Relaxed structures: AlVO4

In AlVO4, every Al atom was replaced by Sc or Ga. Each began in the structure of AlVO4, and the atoms and the lattice relaxed within its symmetry.

AlVO4 (C2/m), relaxed in PBEsol (our DFT code):
{"group": "C2/m", "cell": {"a": 11.686, "b": 3.608, "c": 6.349, "beta": 107.87}, "sites": [["Al", "4i", 0.2053, 0, 0.3172], ["O", "4i", 0.0518, 0, 0.3483], ["O", "4i", 0.1329, 0.5, 0.696], ["O", "4i", 0.1404, 0, 0.0072], ["O", "4i", 0.2384, 0.5, 0.3517], ["V", "4i", 0.1011, 0, 0.7354]]}

AlVO4 (C2/m), relaxed in r2SCAN+D3(BJ) (our DFT code):
{"group": "C2/m", "cell": {"a": 11.639, "b": 3.596, "c": 6.344, "beta": 107.86}, "sites": [["Al", "4i", 0.2054, 0, 0.3177], ["O", "4i", 0.052, 0, 0.3477], ["O", "4i", 0.133, 0.5, 0.6967], ["O", "4i", 0.1403, 0, 0.0087], ["O", "4i", 0.2381, 0.5, 0.3518], ["V", "4i", 0.101, 0, 0.7376]]}

AlVO4 (C2/m), relaxed in MS1 (VASP):
{"group": "C2/m", "cell": {"a": 11.718, "b": 3.626, "c": 6.332, "beta": 107.55}, "sites": [["Al", "4i", 0.2045, 0, 0.3151], ["O", "4i", 0.0538, 0, 0.3546], ["O", "4i", 0.1336, 0.5, 0.6969], ["O", "4i", 0.1393, 0, 0.0077], ["O", "4i", 0.2391, 0.5, 0.3511], ["V", "4i", 0.1011, 0, 0.7317]]}

ScVO4 (C2/m), unstable to distortion according to a learned potential, relaxed in PBEsol (our DFT code):
{"group": "C2/m", "cell": {"a": 12.411, "b": 3.724, "c": 6.756, "beta": 106.38}, "sites": [["O", "4i", 0.0432, 0, 0.3441], ["O", "4i", 0.1229, 0.5, 0.6953], ["O", "4i", 0.1381, 0, 0.9822], ["O", "4i", 0.242, 0, 0.6379], ["Sc", "4i", 0.2011, 0, 0.299], ["V", "4i", 0.0992, 0, 0.7265]]}

ScVO4 (C2/m), unstable to distortion according to a learned potential, relaxed in r2SCAN+D3(BJ) (our DFT code):
{"group": "C2/m", "cell": {"a": 12.407, "b": 3.725, "c": 6.767, "beta": 106.34}, "sites": [["O", "4i", 0.043, 0, 0.3441], ["O", "4i", 0.1226, 0.5, 0.6958], ["O", "4i", 0.1375, 0, 0.9823], ["O", "4i", 0.242, 0, 0.6388], ["Sc", "4i", 0.2008, 0, 0.2988], ["V", "4i", 0.0989, 0, 0.7278]]}

GaVO4 (C2/m), relaxed in r2SCAN (our DFT code):
{"group": "C2/m", "cell": {"a": 12.028, "b": 3.616, "c": 6.549, "beta": 107.57}, "sites": [["Ga", "4i", 0.1992, 0, 0.3076], ["O", "4i", 0.0488, 0, 0.349], ["O", "4i", 0.1288, 0.5, 0.6955], ["O", "4i", 0.1365, 0, 0.9978], ["O", "4i", 0.2443, 0.5, 0.3486], ["V", "4i", 0.0996, 0, 0.735]]}

GaVO4 (C2/m), relaxed in r2SCAN+D3(BJ) (our DFT code):
{"group": "C2/m", "cell": {"a": 12.004, "b": 3.611, "c": 6.518, "beta": 107.57}, "sites": [["Ga", "4i", 0.1992, 0, 0.3073], ["O", "4i", 0.0493, 0, 0.3508], ["O", "4i", 0.1285, 0.5, 0.6949], ["O", "4i", 0.1359, 0, 0.9976], ["O", "4i", 0.2441, 0.5, 0.348], ["V", "4i", 0.0994, 0, 0.7336]]}

GaVO4 (C2/m), held on the lattice of AlVO4, relaxed in r2SCAN (our DFT code):
{"group": "C2/m", "cell": {"a": 11.665, "b": 3.601, "c": 6.372, "beta": 107.87}, "sites": [["Ga", "4i", 0.2004, 0, 0.3062], ["O", "4i", 0.0526, 0, 0.3611], ["O", "4i", 0.1274, 0.5, 0.6941], ["O", "4i", 0.1326, 0, 0.9973], ["O", "4i", 0.241, 0.5, 0.3442], ["V", "4i", 0.0997, 0, 0.7288]]}

GaVO4 (C2/m), held on the lattice of AlVO4, relaxed in PBEsol (our DFT code):
{"group": "C2/m", "cell": {"a": 11.686, "b": 3.608, "c": 6.349, "beta": 107.87}, "sites": [["Ga", "4i", 0.2002, 0, 0.3056], ["O", "4i", 0.0529, 0, 0.363], ["O", "4i", 0.127, 0.5, 0.6933], ["O", "4i", 0.1319, 0, 0.9963], ["O", "4i", 0.2415, 0.5, 0.344], ["V", "4i", 0.0997, 0, 0.7262]]}

GaVO4 (C2/m), held on the lattice of AlVO4, relaxed in r2SCAN+D3(BJ) (our DFT code):
{"group": "C2/m", "cell": {"a": 11.638, "b": 3.595, "c": 6.346, "beta": 107.87}, "sites": [["Ga", "4i", 0.2005, 0, 0.3063], ["O", "4i", 0.053, 0, 0.3619], ["O", "4i", 0.1272, 0.5, 0.6939], ["O", "4i", 0.132, 0, 0.9977], ["O", "4i", 0.2409, 0.5, 0.3437], ["V", "4i", 0.0996, 0, 0.7284]]}
